Hexagonal LiInSn from first principles

LiInSn was modelled from LiMgSn (P63/mmc; itself made from LiAuSn by substitution) by replacing Mg by In.

PBEsol: plane-wave DFT (GPAW), gave the structure
PET-OMAD-S: machine-learned potential, relaxed for itself

Computing times, on virtual CPUs of a shared server
Method | k-points | One run
PBEsol (GPAW) | 9×9×6 | 1.8 min on 2 CPUs
r2SCAN (VASP) | 9×9×6 | not given
PET-OMAD-S | n/a | under 1 s on 1 CPU
One run is the wall time to compute the 6-atom cell from scratch, at fixed geometry with those k-points, plus any analysis of its bands, orbitals and charges, which differs between methods.

The density of states is a broadened average over interpolated bands, and can be 20% or more from the value at the Fermi level itself.

The crystal is hexagonal (P63/mmc). Its primitive cell in fractional coordinates:
a, b, c = 5.082, 5.082, 6.185 Å; α, β, γ = 90°, 90°, 120°
Li 0 0 0
Li 0 0 0.5
In 0.3333 0.6667 0.25
In 0.6667 0.3333 0.75
Sn 0.6667 0.3333 0.25
Sn 0.3333 0.6667 0.75

At 0 K, PET-OMAD-S finds almost no stiffness against one strain.

Formation energy (eV/atom): PBEsol gives −0.198, PET-OMAD-S gives −0.196
Volume per atom (Å³): PBEsol gives 23.05, PET-OMAD-S gives 23.04
Density of states at E_F (states/eV per atom): PBEsol gives 0.33

It has no band gap in PBEsol, and the states at the Fermi level are mainly Sn p and In p. With 13×13×9 k-points in place of 9×9×6, PBEsol gives a density of states at E_F of 0.38 states/eV per atom.

A sample of this composition has been made, with a cell that fits F-43m (Schuster et al., 1969).